Relaxed structures: Cu2Al3

In Cu2Al3, every Al atom was replaced by Zn, Sn or Pt. Each began in the structure of Cu2Al3, and the atoms and the lattice relaxed within its symmetry.

Cu2Al3 (P-3m1), relaxed in AM05 (VASP):
{"group": "P-3m1", "cell": {"a": 4.099, "c": 4.986}, "sites": [["Al", "1a", 0, 0, 0], ["Al", "2d", "1/3", "2/3", 0.6482], ["Cu", "2d", "1/3", "2/3", 0.1567]]}

Cu2Al3 (P-3m1), relaxed in rSCAN (VASP):
{"group": "P-3m1", "cell": {"a": 4.097, "c": 4.985}, "sites": [["Al", "1a", 0, 0, 0], ["Al", "2d", "1/3", "2/3", 0.6493], ["Cu", "2d", "1/3", "2/3", 0.1592]]}

Cu2Zn3 (P-3m1), relaxed in PBEsol (our DFT code):
{"group": "P-3m1", "cell": {"a": 4.047, "c": 4.925}, "sites": [["Cu", "2d", "1/3", "2/3", 0.1377], ["Zn", "1a", 0, 0, 0], ["Zn", "2d", "1/3", "2/3", 0.6352]]}

Cu2Zn3 (P-3m1), relaxed in AM05 (VASP):
{"group": "P-3m1", "cell": {"a": 4.054, "c": 4.934}, "sites": [["Cu", "2d", "1/3", "2/3", 0.1375], ["Zn", "1a", 0, 0, 0], ["Zn", "2d", "1/3", "2/3", 0.6355]]}

Cu2Zn3 (P-3m1), relaxed in rSCAN (VASP):
{"group": "P-3m1", "cell": {"a": 4.074, "c": 4.945}, "sites": [["Cu", "2d", "1/3", "2/3", 0.1384], ["Zn", "1a", 0, 0, 0], ["Zn", "2d", "1/3", "2/3", 0.6364]]}

Cu2Sn3 (P-3m1), relaxed in r2SCAN (our DFT code):
{"group": "P-3m1", "cell": {"a": 4.314, "c": 6.539}, "sites": [["Cu", "2d", "1/3", "2/3", 0.2142], ["Sn", "1a", 0, 0, 0], ["Sn", "2d", "1/3", "2/3", 0.6513]]}

Cu2Sn3 (P-3m1), relaxed in PBEsol (our DFT code):
{"group": "P-3m1", "cell": {"a": 4.286, "c": 6.475}, "sites": [["Cu", "2d", "1/3", "2/3", 0.2052], ["Sn", "1a", 0, 0, 0], ["Sn", "2d", "1/3", "2/3", 0.6512]]}

Cu2Sn3 (P-3m1), relaxed in AM05 (VASP):
{"group": "P-3m1", "cell": {"a": 4.292, "c": 6.449}, "sites": [["Cu", "2d", "1/3", "2/3", 0.2024], ["Sn", "1a", 0, 0, 0], ["Sn", "2d", "1/3", "2/3", 0.6517]]}

Cu2Sn3 (P-3m1), relaxed in rSCAN (VASP):
{"group": "P-3m1", "cell": {"a": 4.312, "c": 6.524}, "sites": [["Cu", "2d", "1/3", "2/3", 0.2098], ["Sn", "1a", 0, 0, 0], ["Sn", "2d", "1/3", "2/3", 0.6516]]}

Cu2Pt3 (P-3m1), relaxed in AM05 (VASP):
{"group": "P-3m1", "cell": {"a": 4.089, "c": 5.031}, "sites": [["Cu", "2d", "1/3", "2/3", 0.1565], ["Pt", "1a", 0, 0, 0], ["Pt", "2d", "1/3", "2/3", 0.6488]]}

Cu2Pt3 (P-3m1), relaxed in rSCAN (VASP):
{"group": "P-3m1", "cell": {"a": 4.119, "c": 5.072}, "sites": [["Cu", "2d", "1/3", "2/3", 0.1579], ["Pt", "1a", 0, 0, 0], ["Pt", "2d", "1/3", "2/3", 0.6502]]}

Cu2Zn3 (P-3m1), held on the lattice of Cu2Al3, relaxed in r2SCAN (our DFT code):
{"group": "P-3m1", "cell": {"a": 4.102, "c": 4.991}, "sites": [["Cu", "2d", "1/3", "2/3", 0.1367], ["Zn", "1a", 0, 0, 0], ["Zn", "2d", "1/3", "2/3", 0.6355]]}

Cu2Zn3 (P-3m1), held on the lattice of Cu2Al3, relaxed in PBEsol (our DFT code):
{"group": "P-3m1", "cell": {"a": 4.098, "c": 4.984}, "sites": [["Cu", "2d", "1/3", "2/3", 0.1363], ["Zn", "1a", 0, 0, 0], ["Zn", "2d", "1/3", "2/3", 0.6352]]}

Cu2Zn3 (P-3m1), held on the lattice of Cu2Al3, relaxed in AM05 (VASP):
{"group": "P-3m1", "cell": {"a": 4.099, "c": 4.985}, "sites": [["Cu", "2d", "1/3", "2/3", 0.1365], ["Zn", "1a", 0, 0, 0], ["Zn", "2d", "1/3", "2/3", 0.6357]]}

Cu2Zn3 (P-3m1), held on the lattice of Cu2Al3, relaxed in rSCAN (VASP):
{"group": "P-3m1", "cell": {"a": 4.096, "c": 4.984}, "sites": [["Cu", "2d", "1/3", "2/3", 0.1386], ["Zn", "1a", 0, 0, 0], ["Zn", "2d", "1/3", "2/3", 0.6358]]}
